Relaxed structures: Cu3VO4

In Cu3VO4 at 4 GPa, every Cu atom was replaced by Na, K or Ag. Each began in the structure of Cu3VO4, and the atoms and the lattice relaxed at 4 GPa within its symmetry.

Na3VO4 (I-42m), at 4 GPa, relaxed in PBE (VASP):
{"group": "I-42m", "cell": {"a": 4.944, "c": 9.361}, "sites": [["Na", "2b", 0, 0, 0.5], ["Na", "4d", 0, 0.5, 0.25], ["O", "8i", 0.2025, 0.2025, 0.1053], ["V", "2a", 0, 0, 0]]}

K3VO4 (I-42m), at 4 GPa, relaxed in PBE (VASP):
{"group": "I-42m", "cell": {"a": 5.5, "c": 10.047}, "sites": [["K", "2b", 0, 0, 0.5], ["K", "4d", 0, 0.5, 0.25], ["O", "8i", 0.183, 0.183, 0.0971], ["V", "2a", 0, 0, 0]]}

Ag3VO4 (I-42m), at 4 GPa, relaxed in PBE (VASP):
{"group": "I-42m", "cell": {"a": 4.958, "c": 9.752}, "sites": [["Ag", "2b", 0, 0, 0.5], ["Ag", "4d", 0, 0.5, 0.25], ["O", "8i", 0.2025, 0.2025, 0.1023], ["V", "2a", 0, 0, 0]]}
